Relaxed structures: TaCoCuAl

In TaCoCuAl, one Co atom in 8 was replaced by Fe, Ir or Au. All runs used one cell of 32 atoms, in which the atoms and the lattice relaxed.

TaCoCuAl (P4mm), relaxed in r2SCAN+rVV10:
{"group": "P4mm", "cell": {"a": 2.808, "c": 6.601}, "sites": [["Al", "1a", 0, 0, 0.9881], ["Co", "1b", 0.5, 0.5, 0.7772], ["Cu", "1b", 0.5, 0.5, 0.2215], ["Ta", "1a", 0, 0, 0.5133]]}

TaCoCuAl (P4mm), relaxed in HSE06:
{"group": "P4mm", "cell": {"a": 2.801, "c": 6.711}, "sites": [["Al", "1a", 0, 0, 0.9845], ["Co", "1b", 0.5, 0.5, 0.7803], ["Cu", "1b", 0.5, 0.5, 0.2206], ["Ta", "1a", 0, 0, 0.5145]]}

TaCoCuAl (P4mm), relaxed in HSE12s:
{"group": "P4mm", "cell": {"a": 2.794, "c": 6.75}, "sites": [["Al", "1a", 0, 0, 0.9823], ["Co", "1b", 0.5, 0.5, 0.7805], ["Cu", "1b", 0.5, 0.5, 0.2219], ["Ta", "1a", 0, 0, 0.5153]]}

Fe substituting for Co in TaCoCuAl (P4mm), 1 in 8, relaxed in r2SCAN:
{"group": "I4mm", "cell": {"a": 7.973, "c": 13.231}, "sites": [["Al", "8d", 0, 0.2493, 0.007], ["Al", "8d", 0, 0.2498, 0.5058], ["Co", "2a", 0, 0, 0.611], ["Co", "4b", 0, 0.5, 0.1113], ["Co", "8c", 0.2487, 0.2487, 0.6112], ["Cu", "2a", 0, 0, 0.3886], ["Cu", "2a", 0, 0, 0.8907], ["Cu", "4b", 0, 0.5, 0.3892], ["Cu", "8c", 0.2497, 0.2497, 0.3889], ["Fe", "2a", 0, 0, 0.1158], ["Ta", "8d", 0, 0.2484, 0.7432], ["Ta", "8d", 0, 0.2507, 0.2421]]}

Fe substituting for Co in TaCoCuAl (P4mm), 1 in 8, relaxed in PBEsol:
{"group": "I4mm", "cell": {"a": 7.961, "c": 13.159}, "sites": [["Al", "8d", 0, 0.2493, 0.0071], ["Al", "8d", 0, 0.2499, 0.506], ["Co", "2a", 0, 0, 0.612], ["Co", "4b", 0, 0.5, 0.1124], ["Co", "8c", 0.2489, 0.2489, 0.6122], ["Cu", "2a", 0, 0, 0.3875], ["Cu", "2a", 0, 0, 0.89], ["Cu", "4b", 0, 0.5, 0.3884], ["Cu", "8c", 0.2496, 0.2496, 0.3881], ["Fe", "2a", 0, 0, 0.117], ["Ta", "8d", 0, 0.2481, 0.743], ["Ta", "8d", 0, 0.2512, 0.2416]]}

Fe substituting for Co in TaCoCuAl (P4mm), 1 in 8, relaxed in r2SCAN+rVV10:
{"group": "I4mm", "cell": {"a": 7.952, "c": 13.191}, "sites": [["Al", "8d", 0, 0.2493, 0.0069], ["Al", "8d", 0, 0.2498, 0.5056], ["Co", "2a", 0, 0, 0.6111], ["Co", "4b", 0, 0.5, 0.1113], ["Co", "8c", 0.2487, 0.2487, 0.6112], ["Cu", "2a", 0, 0, 0.3885], ["Cu", "2a", 0, 0, 0.8906], ["Cu", "4b", 0, 0.5, 0.3892], ["Cu", "8c", 0.2498, 0.2498, 0.3889], ["Fe", "2a", 0, 0, 0.1158], ["Ta", "8d", 0, 0.2484, 0.7434], ["Ta", "8d", 0, 0.2507, 0.2423]]}

Fe substituting for Co in TaCoCuAl (P4mm), 1 in 8, relaxed in HSE06:
{"group": "I4mm", "cell": {"a": 7.92, "c": 13.455}, "sites": [["Al", "8d", 0, 0.249, 0.0094], ["Al", "8d", 0, 0.2498, 0.5077], ["Co", "2a", 0, 0, 0.6098], ["Co", "4b", 0, 0.5, 0.1095], ["Co", "8c", 0.2481, 0.2481, 0.6094], ["Cu", "2a", 0, 0, 0.3899], ["Cu", "2a", 0, 0, 0.8908], ["Cu", "4b", 0, 0.5, 0.3897], ["Cu", "8c", 0.2499, 0.2499, 0.8893], ["Fe", "2a", 0, 0, 0.1133], ["Ta", "8d", 0, 0.2492, 0.2416], ["Ta", "8d", 0, 0.2492, 0.7421]]}

Fe substituting for Co in TaCoCuAl (P4mm), 1 in 8, relaxed in HSE12s:
{"group": "I4mm", "cell": {"a": 7.915, "c": 13.468}, "sites": [["Al", "8d", 0, 0.2492, 0.0102], ["Al", "8d", 0, 0.2499, 0.5086], ["Co", "2a", 0, 0, 0.6093], ["Co", "4b", 0, 0.5, 0.1091], ["Co", "8c", 0.2479, 0.2479, 0.6091], ["Cu", "2a", 0, 0, 0.3904], ["Cu", "2a", 0, 0, 0.8914], ["Cu", "4b", 0, 0.5, 0.3893], ["Cu", "8c", 0.2499, 0.2499, 0.8891], ["Fe", "2a", 0, 0, 0.1129], ["Ta", "8d", 0, 0.2491, 0.2413], ["Ta", "8d", 0, 0.2494, 0.7416]]}

Ir substituting for Co in TaCoCuAl (P4mm), 1 in 8, relaxed in r2SCAN:
{"group": "I4mm", "cell": {"a": 7.997, "c": 13.291}, "sites": [["Al", "8d", 0, 0.2495, 0.5068], ["Al", "8d", 0, 0.2561, 0.0031], ["Co", "2a", 0, 0, 0.6112], ["Co", "4b", 0, 0.5, 0.1124], ["Co", "8c", 0.2495, 0.2495, 0.6114], ["Cu", "2a", 0, 0, 0.3893], ["Cu", "2a", 0, 0, 0.8894], ["Cu", "4b", 0, 0.5, 0.3887], ["Cu", "8c", 0.2488, 0.2488, 0.3892], ["Ir", "2a", 0, 0, 0.1106], ["Ta", "8d", 0, 0.2482, 0.7434], ["Ta", "8d", 0, 0.2542, 0.2453]]}

Ir substituting for Co in TaCoCuAl (P4mm), 1 in 8, relaxed in PBEsol:
{"group": "I4mm", "cell": {"a": 7.979, "c": 13.236}, "sites": [["Al", "8d", 0, 0.2495, 0.5071], ["Al", "8d", 0, 0.2565, 0.0031], ["Co", "2a", 0, 0, 0.6122], ["Co", "4b", 0, 0.5, 0.1134], ["Co", "8c", 0.2498, 0.2498, 0.6124], ["Cu", "2a", 0, 0, 0.3884], ["Cu", "2a", 0, 0, 0.8892], ["Cu", "4b", 0, 0.5, 0.3878], ["Cu", "8c", 0.2486, 0.2486, 0.3883], ["Ir", "2a", 0, 0, 0.1112], ["Ta", "8d", 0, 0.248, 0.7432], ["Ta", "8d", 0, 0.2544, 0.245]]}

Ir substituting for Co in TaCoCuAl (P4mm), 1 in 8, relaxed in r2SCAN+rVV10:
{"group": "I4mm", "cell": {"a": 7.975, "c": 13.253}, "sites": [["Al", "8d", 0, 0.2495, 0.5067], ["Al", "8d", 0, 0.2562, 0.0029], ["Co", "2a", 0, 0, 0.6113], ["Co", "4b", 0, 0.5, 0.1124], ["Co", "8c", 0.2495, 0.2495, 0.6114], ["Cu", "2a", 0, 0, 0.3892], ["Cu", "2a", 0, 0, 0.8894], ["Cu", "4b", 0, 0.5, 0.3887], ["Cu", "8c", 0.2488, 0.2488, 0.3892], ["Ir", "2a", 0, 0, 0.1106], ["Ta", "8d", 0, 0.2482, 0.7436], ["Ta", "8d", 0, 0.2542, 0.2455]]}

Ir substituting for Co in TaCoCuAl (P4mm), 1 in 8, relaxed in HSE12s:
{"group": "I4mm", "cell": {"a": 7.944, "c": 13.535}, "sites": [["Al", "8d", 0, 0.2494, 0.5096], ["Al", "8d", 0, 0.2565, 0.0056], ["Co", "2a", 0, 0, 0.6096], ["Co", "4b", 0, 0.5, 0.1111], ["Co", "8c", 0.2492, 0.2492, 0.6098], ["Cu", "2a", 0, 0, 0.3898], ["Cu", "2a", 0, 0, 0.8902], ["Cu", "4b", 0, 0.5, 0.3881], ["Cu", "8c", 0.2482, 0.2482, 0.3889], ["Ir", "2a", 0, 0, 0.1093], ["Ta", "8d", 0, 0.2482, 0.7428], ["Ta", "8d", 0, 0.2537, 0.2439]]}

Au substituting for Co in TaCoCuAl (P4mm), 1 in 8, relaxed in r2SCAN:
{"group": "I4mm", "cell": {"a": 7.995, "c": 13.388}, "sites": [["Al", "8d", 0, 0.2483, 0.5072], ["Al", "8d", 0, 0.2622, 0.0001], ["Au", "2a", 0, 0, 0.1058], ["Co", "2a", 0, 0, 0.6127], ["Co", "4b", 0, 0.5, 0.1126], ["Co", "8c", 0.2499, 0.2499, 0.1121], ["Cu", "2a", 0, 0, 0.3886], ["Cu", "2a", 0, 0, 0.8873], ["Cu", "4b", 0, 0.5, 0.3874], ["Cu", "8c", 0.2492, 0.2492, 0.3898], ["Ta", "8d", 0, 0.2492, 0.7439], ["Ta", "8d", 0, 0.2554, 0.2483]]}

Au substituting for Co in TaCoCuAl (P4mm), 1 in 8, relaxed in PBEsol:
{"group": "I4mm", "cell": {"a": 7.969, "c": 13.36}, "sites": [["Al", "8d", 0, 0.2482, 0.5076], ["Al", "8d", 0, 0.2624, 0.0003], ["Au", "2a", 0, 0, 0.1064], ["Co", "2a", 0, 0, 0.6138], ["Co", "4b", 0, 0.5, 0.1137], ["Co", "8c", 0.2495, 0.2495, 0.1131], ["Cu", "2a", 0, 0, 0.3879], ["Cu", "2a", 0, 0, 0.8867], ["Cu", "4b", 0, 0.5, 0.3863], ["Cu", "8c", 0.2493, 0.2493, 0.3888], ["Ta", "8d", 0, 0.2493, 0.7433], ["Ta", "8d", 0, 0.255, 0.2483]]}

Au substituting for Co in TaCoCuAl (P4mm), 1 in 8, relaxed in r2SCAN+rVV10:
{"group": "I4mm", "cell": {"a": 7.976, "c": 13.342}, "sites": [["Al", "8d", 0, 0.2483, 0.507], ["Al", "8d", 0, 0.2621, 0.9999], ["Au", "2a", 0, 0, 0.106], ["Co", "2a", 0, 0, 0.6127], ["Co", "4b", 0, 0.5, 0.1127], ["Co", "8c", 0.2498, 0.2498, 0.1122], ["Cu", "2a", 0, 0, 0.3886], ["Cu", "2a", 0, 0, 0.8874], ["Cu", "4b", 0, 0.5, 0.3874], ["Cu", "8c", 0.2493, 0.2493, 0.3897], ["Ta", "8d", 0, 0.2492, 0.744], ["Ta", "8d", 0, 0.2553, 0.2485]]}

Au substituting for Co in TaCoCuAl (P4mm), 1 in 8, relaxed in HSE06:
{"group": "I4mm", "cell": {"a": 7.985, "c": 13.464}, "sites": [["Al", "8d", 0, 0.2482, 0.5087], ["Al", "8d", 0, 0.263, 0.0011], ["Au", "2a", 0, 0, 0.1055], ["Co", "2a", 0, 0, 0.6117], ["Co", "4b", 0, 0.5, 0.1114], ["Co", "8c", 0.2497, 0.2497, 0.6111], ["Cu", "2a", 0, 0, 0.3886], ["Cu", "2a", 0, 0, 0.8879], ["Cu", "4b", 0, 0.5, 0.3878], ["Cu", "8c", 0.2488, 0.2488, 0.3904], ["Ta", "8d", 0, 0.2492, 0.7436], ["Ta", "8d", 0, 0.2557, 0.2471]]}

Au substituting for Co in TaCoCuAl (P4mm), 1 in 8, relaxed in HSE12s:
{"group": "I4mm", "cell": {"a": 7.943, "c": 13.668}, "sites": [["Al", "8d", 0, 0.2479, 0.5101], ["Al", "8d", 0, 0.264, 0.0017], ["Au", "2a", 0, 0, 0.1051], ["Co", "2a", 0, 0, 0.6113], ["Co", "4b", 0, 0.5, 0.1123], ["Co", "8c", 0.2492, 0.2492, 0.1113], ["Cu", "2a", 0, 0, 0.3875], ["Cu", "2a", 0, 0, 0.8882], ["Cu", "4b", 0, 0.5, 0.386], ["Cu", "8c", 0.2485, 0.2485, 0.3888], ["Ta", "8d", 0, 0.2487, 0.7438], ["Ta", "8d", 0, 0.2559, 0.2471]]}
